Orthorhombic LuEu2Ni2P3 from first principles

The starting structure is that of Lu3Ru2Ge3 (Cmcm), with the Lu on one of its sites replaced by Eu, Ru replaced by Ni, and Ge replaced by P.

Method
VASP relaxed the atoms and the lattice in PBE+U, with PBE PAW potentials (P, Ni_pv, Eu, Lu_3), a 520 eV cutoff, Gaussian smearing of 0.1 eV, U = 6 eV on Eu f and 7×7×2 k-points along the computed cell's own vectors. The spins are collinear and spin–orbit coupling is left out, so no moment has an orbital part. An atom's moment is the part within a sphere round it, so the atoms' moments needn't add up to the cell's. In a test, a search of spin orders like the one below ended with antiparallel spins for three in four known antiferromagnets, and with parallel ones for seven in eight ferromagnets.

Computing times, on virtual CPUs of a shared server
Method | k-points | Work | Runs | Total CPU time
PBE+U (VASP) | 7×7×2 | 1 cell of 16 atoms, relaxed | 5 | 57 h
A total includes any relaxation, mostly from another method's geometry, and further runs for band edges, spin states, other properties or references, whose cells and meshes can differ.

The PBE+U formation energy is against the pure elements, each relaxed by the same method, and has no fitted corrections. In a test on known compounds, such values lay typically 0.05 eV per atom from measured enthalpies, and over 0.18 in one case of ten. It doesn't show whether the crystal is stable against other compounds.

Structure
The crystal is orthorhombic (Cmcm). Its 16-atom cell in JSON:
{"lattice_angstrom": [[2.0111, -5.6168, 0.0], [2.0111, 5.6168, 0.0], [0.0, 0.0, 13.5518]], "species": ["P", "P", "P", "P", "P", "P", "Ni", "Ni", "Ni", "Ni", "Eu", "Eu", "Eu", "Eu", "Lu", "Lu"], "fractional": [[0.6519, 0.3481, 0.9503], [0.3481, 0.6519, 0.0497], [0.6519, 0.3481, 0.5497], [0.3481, 0.6519, 0.4503], [0.3323, 0.6677, 0.75], [0.6677, 0.3323, 0.25], [0.7744, 0.2256, 0.4025], [0.2256, 0.7744, 0.5975], [0.7744, 0.2256, 0.0975], [0.2256, 0.7744, 0.9025], [0.9329, 0.0671, 0.8957], [0.0671, 0.9329, 0.1043], [0.9329, 0.0671, 0.6043], [0.0671, 0.9329, 0.3957], [0.6671, 0.3329, 0.75], [0.3329, 0.6671, 0.25]]}

Spin moments in μB, in the same order of atoms:
PBE+U: −0.03 −0.03 −0.03 −0.03 −0.04 −0.04 −0.06 −0.06 −0.06 −0.06 6.70 6.70 6.70 6.70 0.02 0.02

Results
Property | Method and value
Net spin moment of the 16-atom cell | PBE+U gives 27.93 μB
Formation energy | PBE+U gives −0.969 eV/atom
Volume | PBE+U gives 19.14 Å³ per atom

In PBE+U the state given has parallel spins, and no gap or one of under 0.1 eV. Its spins started with sizes of 1.5 μB on Ni and 7 μB on Eu. The crystal was first relaxed from a start with the spin of Eu opposed to those of the 3d metals, and two other patterns of signs were then tried at that geometry. The first state is the one given. The nearest other had antiparallel spins that cancel, and lay 7 meV per atom of Eu above it. So small a difference leaves the true order open. The relaxation kept the symmetry of the atoms and their starting spins. Any distortions of under 0.02 Å were then averaged out.